Na3Ca2VO6 (Fddd)

The starting structure is that of Na3Ca2BiO6 (Fddd), with Bi replaced by V.

VASP relaxed the atoms and the lattice in PBE+U, with PBE PAW potentials (O, Na_pv, Ca_pv, V_pv), a 520 eV cutoff, Gaussian smearing of 0.05 eV, U = 3.25 eV on V d and 4×4×4 k-points along the computed cell's own vectors. r2SCAN was run once at that geometry, with no U, from the same starting spins. The spins are collinear and spin–orbit coupling is left out, so no moment has an orbital part. An atom's moment is the part within a sphere round it, so the atoms' moments needn't add up to the cell's.

Computing times, on virtual CPUs of a shared server
Method | k-points | Work | Runs | Total CPU time
PBE+U (VASP) | 4×4×4 | 1 cell of 24 atoms, relaxed | 3 | 80 min
r2SCAN (VASP) | 4×4×4 | 1 cell of 24 atoms, fixed geometry | 1 | 70 min
A total includes any relaxation, mostly from another method's geometry, and further runs for band edges, spin states, other properties or references, whose cells and meshes can differ.

The PBE+U formation energy is against the pure elements, each relaxed by the same method but with no U on V. It includes the fitted corrections of Wang et al. (2021) that the Materials Project uses: −0.687 eV for each O and −1.700 eV for each V. In a test on known compounds, such values lay typically 0.05 eV per atom from measured enthalpies, and over 0.18 in one case of ten. It doesn't show whether the crystal is stable against other compounds.

The crystal is orthorhombic, Fddd (No. 70, origin choice 1), with a = 6.578 Å, b = 9.383 Å, c = 19.437 Å. These and the sites are of the conventional cell, and the computed one has 24 atoms.

Element | Site | Position | Spin moment in PBE+U (μB) | Spin moment in r2SCAN (μB)
O | 32h | 0.2102, 0.0021, 0.0717 | 0.00 | 0.00
O | 16f | 0, 0.2063, 0 | 0.00 | 0.00
Na | 16g | 0, 0, 0.3349 | 0.00 | 0.00
Na | 8b | 0, 0, 1/2 | 0.00 | 0.00
Ca | 16g | 0, 0, 0.1693 | 0.00 | 0.00
V | 8a | 0, 0, 0 | 0.00 | 0.00

Net spin moment of the 24-atom cell: PBE+U gives 0.00 μB, r2SCAN gives 0.00 μB
Formation energy: PBE+U gives −2.542 eV/atom
Volume: PBE+U gives 12.50 Å³ per atom

In PBE+U the state given has no atom with a moment of 0.1 μB or more, and a gap at the computed k-points. Its spins started with sizes of 3 μB on V. The crystal was first relaxed from a start with parallel spins, and one other pattern of signs was then tried at that geometry. That ended with much the same moments as the first. An order that wasn't tried may lie lower. The relaxation kept the symmetry of the atoms and their starting spins. Any distortions of under 0.02 Å were then averaged out.